Tetragonal Ti2Pd2GaBi from first principles

The starting structure is a calculated one from the Open Quantum Materials Database.

Method
We optimised the atoms and lattice with plane-wave r2SCAN in our DFT code, keeping the symmetry. We then ran the hybrid HSE06 (our DFT code) on the result. For comparison we relaxed it with PBEsol (our DFT code) and the machine-learned potential PET-OMat-S.

Computing times, on virtual CPUs of a shared AMD EPYC server
Method | k-points | One run
r2SCAN (our DFT code) | 5×5×5 | 84 s on 1 CPU
r2SCAN (GPAW) | 5×5×5 | not given
PBEsol (our DFT code) | 5×5×5 | 47 s on 1 CPU
r2SCAN+D3(BJ) (our DFT code) | 5×5×5 | 50 s on 1 CPU
TASK (VASP) | 5×5×5 | not given
HSE06 (our DFT code) | 3×3×3 | 57 s on 2 CPUs
HSE03 (our DFT code) | 3×3×3 | 50 s on 2 CPUs
PET-OMat-S | n/a | under 1 s on 1 CPU
PBEsol+DMFT (w2dynamics) | 6×6×6 | not given
One run is the wall time to compute the 12-atom cell from scratch, at fixed geometry with those k-points, plus any analysis of its bands, orbitals and charges, which differs between methods. DMFT's k-points and times are for primitive cells, which can have fewer atoms, and one run covers its bands and all the iterations of its loop.

Spin-orbit coupling is left out of the properties listed below, though the crystal holds Bi.

Properties
Property | r2SCAN | HSE06 | PBEsol | PET-OMat-S
Band gap (eV) | 0.52 | 0.69 | 0.48 | n/a
Formation energy (eV/atom) | −0.512 | n/a | −0.477 | −0.438
Volume per atom (Å³) | 19.20 | n/a | 18.84 | 19.57
Bulk modulus (GPa) | n/a | n/a | 125 | 110
Harmonic-mean electron mass (m_e) | 0.877 | n/a | 0.824 | n/a
Harmonic-mean hole mass (m_e) | 0.91 | n/a | 0.98 | n/a
Shear modulus (GPa) | n/a | n/a | 45 | 45
Debye temperature from elasticity (K) | n/a | n/a | 288 | 287

In r2SCAN the gap is direct; the valence edge is mainly Ti d. Dynamical mean-field theory (PBEsol+DMFT in w2dynamics; U = 5.1 eV and J = 0.7 eV on Pd d; U = 3.7 eV and J = 0.57 eV on Ti d) describes the paramagnet at 600 K. Such results depend on U and J, and a gap is typically 0.6 eV off. The paramagnet is an insulator, whose states are 66% Ti and Pd d just below the gap and 92% just above. It has a gap of about 0.4 eV and no large unscreened d moment.

Stability
At 0 K, PBEsol finds no imaginary vibration at the zone centre.

Structure
The crystal is tetragonal (I-42d). Its primitive cell in fractional coordinates:
a, b, c = 7.491, 7.491, 7.491 Å; α, β, γ = 131.57°, 131.57°, 70.91°
Ti 0.9925 0.4925 0.5
Ti 0.5075 0.0075 0.5
Ti 0.7575 0.7575 0
Ti 0.2425 0.2425 0
Ga 0.75 0.25 0.5
Ga 0 0 0
Pd 0.6432 0.625 0.5182
Pd 0.375 0.8932 0.0182
Pd 0.1068 0.125 0.4818
Pd 0.875 0.3568 0.9818
Bi 0.25 0.75 0.5
Bi 0.5 0.5 0